Computed properties of TaNbW2As4 (Pmm2)

This crystal was derived from TaWP2 (Pmm2; itself made from WN by substitution) by replacing P by As, then making a 1 + 1 superlattice of Ta and Nb (100) planes ({11-20} on the underlying hexagonal axes).

Method
GPAW relaxed the cell in PBEsol, with GPAW's PBE PAW data sets, plane waves to 500 eV, Gaussian smearing of 0.1 eV. A copy was also relaxed with the machine-learned potential PET-MAD-S 1.6.

Computing times, on virtual CPUs of a shared server
Method | k-points | One run
PBEsol (GPAW) | 11×6×6 | 2.4 min on 6 CPUs
LAK (VASP) | 11×6×6 | not given
PET-MAD-S 1.6 | n/a | under 1 s on 1 CPU
One run is the wall time to compute the 8-atom cell from scratch, at fixed geometry with those k-points, plus any analysis of its bands, orbitals and charges, which differs between methods.

The density of states is a broadened average over interpolated bands, and can be 20% or more from the value at the Fermi level itself.

Structure
The crystal is orthorhombic (Pmm2). Its primitive cell in fractional coordinates:
a, b, c = 3.395, 5.803, 6.698 Å; α, β, γ = 90°, 90°, 90°
As 0 0.1636 0.25
As 0 0.1627 0.75
As 0 0.67 0.0009
As 0 0.67 0.4991
Nb 0.5 0.4992 0.25
Ta 0.5 0.5001 0.75
W 0.5 0.0005 0.0007
W 0.5 0.0005 0.4993

Stability
At 0 K, PET-MAD-S 1.6 finds no imaginary vibration in a supercell of 16 atoms.

Properties
Property | PBEsol | PET-MAD-S 1.6
Formation energy (eV/atom) | −0.318 | −0.293
Volume per atom (Å³) | 16.49 | 16.77
Bulk modulus (GPa) | n/a | 179
Density of states within 0.4 eV of E_F (states/eV per atom) | 0.42 | n/a

It has no band gap in PBEsol, and the states at the Fermi level are mainly W d and Nb d.